Relaxed structures: IrCu

In IrCu, every Ir atom was replaced by Al, Ni, Ru or Rh. Each began in the structure of IrCu, and the atoms and the lattice relaxed within its symmetry.

RhCu (R-3m), relaxed in PBEsol (GPAW):
{"group": "R-3m", "cell": {"a": 2.641, "c": 12.666}, "sites": [["Cu", "3b", 0, 0, 0.5], ["Rh", "3a", 0, 0, 0]]}

NiCu (R-3m), held on the lattice of IrCu, spin-polarized, relaxed in PBEsol (GPAW):
{"group": "R-3m", "cell": {"a": 2.66, "c": 12.716}, "sites": [["Cu", "3b", 0, 0, 0.5], ["Ni", "3a", 0, 0, 0]]}
